Relaxed structures: Cd2NF

A uniaxial stress strained Cd2NF along [0001]. Positive strain is tensile. Indices refer to the conventional cell of the ordered crystal (R-3m). On the cubic axes of the simpler crystal in which N and F aren't told apart, [0001] is of the type <111>. The atoms and the rest of the lattice relaxed, so that the only stress is the imposed one.

Cd2NF (R-3m), relaxed in RPBE (VASP):
{"group": "R-3m", "cell": {"a": 3.557, "c": 17.471}, "sites": [["Cd", "6c", 0, 0, 0.2648], ["F", "3b", 0, 0, 0.5], ["N", "3a", 0, 0, 0]]}

Cd2NF (R-3m), relaxed in WC (SIESTA):
{"group": "R-3m", "cell": {"a": 3.455, "c": 16.601}, "sites": [["Cd", "6c", 0, 0, 0.2621], ["F", "3b", 0, 0, 0.5], ["N", "3a", 0, 0, 0]]}

Cd2NF (R-3m), +0.5% uniaxial strain along [0001], relaxed in PBEsol (GPAW):
{"group": "R-3m", "cell": {"a": 3.435, "c": 16.612}, "sites": [["Cd", "6c", 0, 0, 0.2628], ["F", "3b", 0, 0, 0.5], ["N", "3a", 0, 0, 0]]}

Cd2NF (R-3m), +0.5% uniaxial strain along [0001], relaxed in RPBE (VASP):
{"group": "R-3m", "cell": {"a": 3.552, "c": 17.558}, "sites": [["Cd", "6c", 0, 0, 0.2649], ["F", "3b", 0, 0, 0.5], ["N", "3a", 0, 0, 0]]}

Cd2NF (R-3m), +0.5% uniaxial strain along [0001], relaxed in WC (SIESTA):
{"group": "R-3m", "cell": {"a": 3.45, "c": 16.678}, "sites": [["Cd", "6c", 0, 0, 0.2622], ["F", "3b", 0, 0, 0.5], ["N", "3a", 0, 0, 0]]}

Cd2NF (R-3m), +1% uniaxial strain along [0001], relaxed in PBEsol (GPAW):
{"group": "R-3m", "cell": {"a": 3.43, "c": 16.695}, "sites": [["Cd", "6c", 0, 0, 0.2629], ["F", "3b", 0, 0, 0.5], ["N", "3a", 0, 0, 0]]}

Cd2NF (R-3m), +1% uniaxial strain along [0001], relaxed in RPBE (VASP):
{"group": "R-3m", "cell": {"a": 3.548, "c": 17.645}, "sites": [["Cd", "6c", 0, 0, 0.265], ["F", "3b", 0, 0, 0.5], ["N", "3a", 0, 0, 0]]}

Cd2NF (R-3m), +1% uniaxial strain along [0001], relaxed in WC (SIESTA):
{"group": "R-3m", "cell": {"a": 3.446, "c": 16.761}, "sites": [["Cd", "6c", 0, 0, 0.2623], ["F", "3b", 0, 0, 0.5], ["N", "3a", 0, 0, 0]]}

Cd2NF (R-3m), +1.5% uniaxial strain along [0001], relaxed in PBEsol (GPAW):
{"group": "R-3m", "cell": {"a": 3.424, "c": 16.777}, "sites": [["Cd", "6c", 0, 0, 0.263], ["F", "3b", 0, 0, 0.5], ["N", "3a", 0, 0, 0]]}

Cd2NF (R-3m), +1.5% uniaxial strain along [0001], relaxed in RPBE (VASP):
{"group": "R-3m", "cell": {"a": 3.544, "c": 17.732}, "sites": [["Cd", "6c", 0, 0, 0.2651], ["F", "3b", 0, 0, 0.5], ["N", "3a", 0, 0, 0]]}

Cd2NF (R-3m), +1.5% uniaxial strain along [0001], relaxed in WC (SIESTA):
{"group": "R-3m", "cell": {"a": 3.441, "c": 16.844}, "sites": [["Cd", "6c", 0, 0, 0.2624], ["F", "3b", 0, 0, 0.5], ["N", "3a", 0, 0, 0]]}

Cd2NF (R-3m), +1.5% uniaxial strain along [0001], other dimensions held, relaxed in PBEsol (GPAW):
{"group": "R-3m", "cell": {"a": 3.44, "c": 16.777}, "sites": [["Cd", "6c", 0, 0, 0.2632], ["F", "3b", 0, 0, 0.5], ["N", "3a", 0, 0, 0]]}

Cd2NF (R-3m), +1.5% uniaxial strain along [0001], other dimensions held, relaxed in RPBE (VASP):
{"group": "R-3m", "cell": {"a": 3.557, "c": 17.732}, "sites": [["Cd", "6c", 0, 0, 0.2652], ["F", "3b", 0, 0, 0.5], ["N", "3a", 0, 0, 0]]}

Cd2NF (R-3m), +1.5% uniaxial strain along [0001], other dimensions held, relaxed in WC (SIESTA):
{"group": "R-3m", "cell": {"a": 3.455, "c": 16.844}, "sites": [["Cd", "6c", 0, 0, 0.2625], ["F", "3b", 0, 0, 0.5], ["N", "3a", 0, 0, 0]]}
